Crystal record: K2O (P-3)

The starting structure is that of Na2O (P3), with Na replaced by K.

PBE: plane-wave DFT (GPAW), gave the structure
HSE06@PBE: hybrid DFT (GPAW), at the PBE geometry
SevenNet-0: machine-learned potential, relaxed for itself

Computing times, on virtual CPUs of a shared server
Method | k-points | One run
PBE (GPAW) | 4×4×6 | 3.6 min on 4 CPUs
HSE06@PBE (GPAW) | 3×3×3 | 3.8 min on 4 CPUs
SevenNet-0 | n/a | under 1 s on 1 CPU
One run is the wall time to compute the 9-atom cell from scratch, at fixed geometry with those k-points, plus any analysis of its bands, orbitals and charges, which differs between methods.

{"space_group": "P-3 (No. 147)", "abc_angstrom": [7.041, 7.041, 4.525], "angles": [90, 90, 120], "sites": [["O", "1a", 0, 0, 0], ["O", "2d", 0.3333, 0.6667, 0.247], ["K", "6g", 0.3691, 0.3012, 0.2427]]}

Property | Method and value
Band gap (eV) | PBE gives 1.76, HSE06@PBE gives 3.17
Formation energy (eV/atom) | PBE gives −0.954, SevenNet-0 gives −0.988
Volume per atom (Å³) | PBE gives 21.59, SevenNet-0 gives 22.49
Bulk modulus (GPa) | PBE gives 22, SevenNet-0 gives 15
Harmonic-mean electron mass (m_e) | PBE gives 0.378
Harmonic-mean hole mass (m_e) | PBE gives 3.45
Shear modulus (GPa) | PBE gives 10, SevenNet-0 gives 5

In PBE the gap is indirect; the valence edge is mainly O p; the conduction edge is mainly K s.

At 0 K, PBE finds no imaginary vibration at the zone centre, though SevenNet-0 finds a vibration that is very soft or unstable.